Computed properties of Sr3CaAu4Sb4 (Fmm2)

This crystal was derived from SrAuP (P-6m2) by replacing P by Sb, then replacing 25% of the Sr by Ca in an ordered pattern.

How was it computed?
The geometry is from r2SCAN (500 eV cutoff) under symmetry constraints. Values from the hybrid HSE06, PBEsol and the machine-learned potential PET-OMAD-S follow a separate relaxation.

Computing times, on virtual CPUs of a shared AMD EPYC server
Method | k-points | One run
r2SCAN | 5×5×5 | 2.3 min on 1 CPU
PBEsol | 5×5×5 | 2 min on 1 CPU
HSE06 | 5×5×5 | 1.8 min on 8 CPUs
PET-OMAD-S | n/a | under 1 s on 1 CPU
One run is the wall time to compute the 12-atom cell from scratch, at fixed geometry with those k-points, plus any analysis of its bands, orbitals and charges, which differs between methods.

HSE06 tends to make a metal's bands too wide and its moments too large, so a GGA is often nearer to measurement. The density of states is a broadened average over interpolated bands, and can be 20% or more from the value at the Fermi level itself.

Where are the atoms?
The crystal is orthorhombic (Fmm2). Its primitive cell in extended XYZ format, in Å:
12
Lattice="-4.654 0 -4.4957 4.654 0 -4.4957 0 -8.0603 -4.4957" pbc="T T T"
Sb -2.327 -6.726 -6.743
Sb 0 -2.676 -6.768
Sb 0 -2.676 -2.223
Sb 2.327 -6.726 -6.743
Ca 0 -0.003 -8.991
Sr 2.322 -4.028 -4.496
Sr -2.322 -4.028 -4.496
Sr 0 -0.004 -4.496
Au 0 -5.38 -11.264
Au -2.327 -1.337 -6.743
Au 2.327 -1.337 -6.743
Au 0 -5.38 -6.719

What is known of its stability?
At 0 K, r2SCAN finds no imaginary vibration at the zone centre, though PBEsol finds a vibration that is very soft or unstable.

What does the calculation predict?
Formation energy (eV/atom): r2SCAN gives −0.948, HSE06 gives −0.907, PBEsol gives −0.828, PET-OMAD-S gives −0.825
Volume per atom (Å³): r2SCAN gives 28.11, HSE06 gives 28.19, PBEsol gives 27.24, PET-OMAD-S gives 27.05
Bulk modulus (GPa): PET-OMAD-S gives 53
Density of states within 0.4 eV of E_F (states/eV per atom): r2SCAN gives 0.22, HSE06 gives 0.17, PBEsol gives 0.29

It has no band gap in r2SCAN. It has none in HSE06 either.